Relaxed structures: Ni3In

A uniaxial stress strained Ni3In along [1-100]. Positive strain is tensile. The atoms and the rest of the lattice relaxed, so that the only stress is the imposed one.

Ni3In (P63/mmc), -0.8% uniaxial strain along [1-100], spin-polarized, relaxed in r2SCAN:
{"group": "Cmcm", "cell": {"a": 5.307, "b": 9.085, "c": 4.191}, "sites": [["In", "4c", 0, 0.3348, 0.25], ["Ni", "4c", 0, 0.1566, 0.75], ["Ni", "8g", 0.2331, 0.0789, 0.25]]}

Ni3In (P63/mmc), -0.8% uniaxial strain along [1-100], spin-polarized, relaxed in PBEsol:
{"group": "Cmcm", "cell": {"a": 5.286, "b": 9.048, "c": 4.171}, "sites": [["In", "4c", 0, 0.3347, 0.25], ["Ni", "4c", 0, 0.157, 0.75], ["Ni", "8g", 0.2339, 0.0791, 0.25]]}

Ni3In (P63/mmc), -0.8% uniaxial strain along [1-100], spin-polarized, relaxed in r2SCAN+rVV10:
{"group": "Cmcm", "cell": {"a": 5.284, "b": 9.045, "c": 4.178}, "sites": [["In", "4c", 0, 0.3348, 0.25], ["Ni", "4c", 0, 0.1568, 0.75], ["Ni", "8g", 0.2336, 0.0791, 0.25]]}

Ni3In (P63/mmc), -1.6% uniaxial strain along [1-100], spin-polarized, relaxed in r2SCAN:
{"group": "Cmcm", "cell": {"a": 5.328, "b": 9.012, "c": 4.197}, "sites": [["In", "4c", 0, 0.3362, 0.25], ["Ni", "4c", 0, 0.157, 0.75], ["Ni", "8g", 0.2323, 0.0798, 0.25]]}

Ni3In (P63/mmc), -1.6% uniaxial strain along [1-100], spin-polarized, relaxed in PBEsol:
{"group": "Cmcm", "cell": {"a": 5.307, "b": 8.975, "c": 4.177}, "sites": [["In", "4c", 0, 0.3361, 0.25], ["Ni", "4c", 0, 0.1574, 0.75], ["Ni", "8g", 0.2331, 0.08, 0.25]]}

Ni3In (P63/mmc), -1.6% uniaxial strain along [1-100], spin-polarized, relaxed in r2SCAN+rVV10:
{"group": "Cmcm", "cell": {"a": 5.305, "b": 8.972, "c": 4.183}, "sites": [["In", "4c", 0, 0.3362, 0.25], ["Ni", "4c", 0, 0.1572, 0.75], ["Ni", "8g", 0.2327, 0.08, 0.25]]}

Ni3In (P63/mmc), -2.4% uniaxial strain along [1-100], spin-polarized, relaxed in r2SCAN:
{"group": "Cmcm", "cell": {"a": 5.352, "b": 8.938, "c": 4.201}, "sites": [["In", "4c", 0, 0.3377, 0.25], ["Ni", "4c", 0, 0.1574, 0.75], ["Ni", "8g", 0.2313, 0.0808, 0.25]]}

Ni3In (P63/mmc), -2.4% uniaxial strain along [1-100], spin-polarized, relaxed in PBEsol:
{"group": "Cmcm", "cell": {"a": 5.332, "b": 8.902, "c": 4.182}, "sites": [["In", "4c", 0, 0.3375, 0.25], ["Ni", "4c", 0, 0.1577, 0.75], ["Ni", "8g", 0.2323, 0.081, 0.25]]}

Ni3In (P63/mmc), -2.4% uniaxial strain along [1-100], spin-polarized, relaxed in r2SCAN+rVV10:
{"group": "Cmcm", "cell": {"a": 5.328, "b": 8.899, "c": 4.188}, "sites": [["In", "4c", 0, 0.3377, 0.25], ["Ni", "4c", 0, 0.1576, 0.75], ["Ni", "8g", 0.2318, 0.081, 0.25]]}

Ni3In (P63/mmc), -2.4% uniaxial strain along [1-100], other dimensions held, spin-polarized, relaxed in r2SCAN:
{"group": "Cmcm", "cell": {"a": 5.288, "b": 8.938, "c": 4.185}, "sites": [["In", "4c", 0, 0.3362, 0.25], ["Ni", "4c", 0, 0.1574, 0.75], ["Ni", "8g", 0.2331, 0.0802, 0.25]]}

Ni3In (P63/mmc), -2.4% uniaxial strain along [1-100], other dimensions held, spin-polarized, relaxed in PBEsol:
{"group": "Cmcm", "cell": {"a": 5.266, "b": 8.902, "c": 4.165}, "sites": [["In", "4c", 0, 0.3361, 0.25], ["Ni", "4c", 0, 0.1578, 0.75], ["Ni", "8g", 0.234, 0.0804, 0.25]]}

Ni3In (P63/mmc), -2.4% uniaxial strain along [1-100], other dimensions held, spin-polarized, relaxed in r2SCAN+rVV10:
{"group": "Cmcm", "cell": {"a": 5.264, "b": 8.899, "c": 4.171}, "sites": [["In", "4c", 0, 0.3362, 0.25], ["Ni", "4c", 0, 0.1576, 0.75], ["Ni", "8g", 0.2335, 0.0804, 0.25]]}

Ni3In (P63/mmc), -2.4% uniaxial strain along [1-100], other dimensions held, spin-polarized, relaxed in HISS (doubtful):
{"group": "Cmcm", "cell": {"a": 5.45, "b": 9.213, "c": 4.303}, "sites": [["In", "4c", 0, 0.3385, 0.25], ["Ni", "4c", 0, 0.1517, 0.75], ["Ni", "8g", 0.241, 0.0861, 0.25]]}
